Relaxed structures: MnZnS2

Biaxial strain was applied to MnZnS2 in the (001) plane. Positive strain is tensile. Indices refer to the conventional cell of the ordered crystal (Cm). On the cubic axes of the simpler crystal in which Mn and Zn aren't told apart, (001) is of the type {111}. The atoms and the rest of the lattice relaxed, so that the only stress is the imposed one.

MnZnS2 (Cm), -0.5% biaxial strain in the (001) plane, spin-polarized, relaxed in PBE:
{"group": "Cm", "cell": {"a": 6.592, "b": 3.862, "c": 6.791, "beta": 108.8}, "sites": [["Mn", "2a", 0.0012, 0.5, 0.4979], ["S", "2a", 0.375, 0, 0.123], ["S", "2a", 0.3754, 0.5, 0.6305], ["Zn", "2a", 0.4984, 0.5, 0.9986]]}

MnZnS2 (Cm), +0.5% biaxial strain in the (001) plane, spin-polarized, relaxed in PBE:
{"group": "Cm", "cell": {"a": 6.658, "b": 3.901, "c": 6.753, "beta": 109.12}, "sites": [["Mn", "2a", 0.0017, 0.5, 0.4999], ["S", "2a", 0.3746, 0, 0.1217], ["S", "2a", 0.3748, 0.5, 0.6285], ["Zn", "2a", 0.499, 0.5, 0.9998]]}

MnZnS2 (Cm), +1% biaxial strain in the (001) plane, spin-polarized, relaxed in PBE:
{"group": "Cm", "cell": {"a": 6.691, "b": 3.92, "c": 6.734, "beta": 109.27}, "sites": [["Mn", "2a", 0.002, 0.5, 0.501], ["S", "2a", 0.3744, 0, 0.1211], ["S", "2a", 0.3745, 0.5, 0.6275], ["Zn", "2a", 0.4992, 0.5, 0.0004]]}

MnZnS2 (Cm), +1% biaxial strain in the (001) plane, other dimensions held, spin-polarized, relaxed in PBE:
{"group": "Cm", "cell": {"a": 6.691, "b": 3.92, "c": 6.779, "beta": 109.15}, "sites": [["Mn", "2a", 0.0017, 0.5, 0.5002], ["S", "2a", 0.3745, 0, 0.1216], ["S", "2a", 0.3747, 0.5, 0.6284], ["Zn", "2a", 0.499, 0.5, 0.9998]]}
